Relaxed structures: Ba2TiRuO6

Shear strain was applied to Ba2TiRuO6 between [010] and [100]. The strain is the decrease of the right angle between them, in hundredths of a radian. Only the atoms relaxed in the strained cells.

Ba2TiRuO6 (Pmm2), +0.75% shear strain between [010] and [100], spin-polarized, relaxed in PBEsol (VASP):
{"group": "P2", "cell": {"a": 3.968, "b": 3.968, "c": 7.999, "beta": 90.43}, "sites": [["Ba", "2e", 0.0005, 0.9966, 0.7488], ["O", "1a", 0, 0.496, 0], ["O", "1b", 0, 0.4944, 0.5], ["O", "1c", 0.5, 0.996, 0], ["O", "1d", 0.5, 0.9936, 0.5], ["O", "2e", 0.4993, 0.4957, 0.2533], ["Ru", "1c", 0.5, 0.4959, 0], ["Ti", "1d", 0.5, 0.4995, 0.5]]}

Ba2TiRuO6 (Pmm2), +1.5% shear strain between [010] and [100], spin-polarized, relaxed in PBEsol (VASP):
{"group": "P2", "cell": {"a": 3.968, "b": 3.968, "c": 7.999, "beta": 90.86}, "sites": [["Ba", "2e", 0.001, 0.9966, 0.2488], ["O", "1a", 0, 0.4943, 0], ["O", "1b", 0, 0.496, 0.5], ["O", "1c", 0.5, 0.9935, 0], ["O", "1d", 0.5, 0.996, 0.5], ["O", "2e", 0.4986, 0.4957, 0.7533], ["Ru", "1d", 0.5, 0.4959, 0.5], ["Ti", "1c", 0.5, 0.4996, 0]]}

Ba2TiRuO6 (Pmm2), +2.25% shear strain between [010] and [100], spin-polarized, relaxed in PBEsol (VASP):
{"group": "P2", "cell": {"a": 3.968, "b": 3.968, "c": 7.999, "beta": 91.29}, "sites": [["Ba", "2e", 0.0015, 0.9966, 0.2488], ["O", "1a", 0, 0.4942, 0], ["O", "1b", 0, 0.496, 0.5], ["O", "1c", 0.5, 0.9934, 0], ["O", "1d", 0.5, 0.996, 0.5], ["O", "2e", 0.498, 0.4957, 0.7533], ["Ru", "1d", 0.5, 0.4959, 0.5], ["Ti", "1c", 0.5, 0.4997, 0]]}
